Relaxed structures: SnO

The amount of Sb in SnO was varied, by putting it in place of one Sn atom in cells of 32, 16 and 8 atoms. In each cell the atoms and the lattice relaxed.

SnO (P4/nmm), relaxed in vdW-DF-cx (SIESTA):
{"group": "P4/nmm", "origin": 2, "cell": {"a": 3.874, "c": 4.773}, "sites": [["O", "2a", 0.25, 0.75, 0], ["Sn", "2c", 0.25, 0.25, 0.2456]]}

Sb substituting for Sn in SnO (P4/nmm), 6.25% Sb, relaxed in vdW-DF-cx (SIESTA):
{"group": "I4mm", "cell": {"a": 10.932, "c": 9.385}, "sites": [["O", "8c", 0.1224, 0.1224, 0.1234], ["O", "8c", 0.1245, 0.1245, 0.623], ["O", "16e", 0.1256, 0.3742, 0.6258], ["Sb", "2a", 0, 0, 0.0114], ["Sn", "2a", 0, 0, 0.4955], ["Sn", "4b", 0, 0.5, 0.4996], ["Sn", "8c", 0.2485, 0.2485, 0.4968], ["Sn", "8d", 0, 0.2487, 0.7504], ["Sn", "8d", 0, 0.2533, 0.2533]]}

Sb substituting for Sn in SnO (P4/nmm), 12.5% Sb, relaxed in vdW-DF-cx (SIESTA):
{"group": "I4mm", "cell": {"a": 7.71, "c": 9.305}, "sites": [["O", "8d", 0, 0.2441, 0.2481], ["O", "8d", 0, 0.2526, 0.7503], ["Sb", "2a", 0, 0, 0.1316], ["Sn", "2a", 0, 0, 0.6201], ["Sn", "4b", 0, 0.5, 0.1177], ["Sn", "8c", 0.2478, 0.2478, 0.8798]]}

Sb substituting for Sn in SnO (P4/nmm), 25% Sb, relaxed in vdW-DF-cx (SIESTA):
{"group": "I4mm", "cell": {"a": 5.434, "c": 9.187}, "sites": [["O", "8c", 0.2469, 0.2469, 0.2511], ["Sb", "2a", 0, 0, 0.3793], ["Sn", "2a", 0, 0, 0.8837], ["Sn", "4b", 0, 0.5, 0.1162]]}
